Crystal record: MgPdBN (P4/nmm)

This crystal was built from CaPdBN (P4/nmm) by replacing Ca by Mg.

r2SCAN: meta-GGA DFT (VASP), gave the structure
PET-OMat-S: machine-learned potential, relaxed for itself

Computing times, on virtual CPUs of a shared Intel Xeon server
Method | k-points | One run
r2SCAN (VASP) | 9×9×5 | not given
r2SCAN (GPAW) | 9×9×5 | 5.7 min on 8 CPUs
TASK (GPAW) | 9×9×5 | 4.7 min on 4 CPUs
HSE06 (VASP) | 8×8×6 | not given
PET-OMat-S | n/a | under 1 s on 1 CPU
One run is the wall time to compute the 8-atom cell from scratch, at fixed geometry with those k-points, plus any analysis of its bands, orbitals and charges, which differs between methods. HSE06 (VASP) takes its exact exchange from every second k-point along each axis.

A machine-learned potential finds that this structure, once disturbed, distorts and gains at least 62 meV per atom.

The crystal is tetragonal, P4/nmm (No. 129, origin choice 1), with a = 3.668 Å, c = 7.157 Å. Its sites are B 2c (0, 1/2, 0.181); N 2c (0, 1/2, 0.369); Mg 2c (1/2, 0, 0.349); Pd 2a (0, 0, 0).

At 0 K, PET-OMat-S finds it unstable, with imaginary vibration at the zone centre (down to 169i cm⁻¹).

Property | r2SCAN | PET-OMat-S
Formation energy (eV/atom) | −0.663 | −0.591
Volume per atom (Å³) | 12.04 | 12.31

It has no band gap in r2SCAN. It has none in HSE06 either.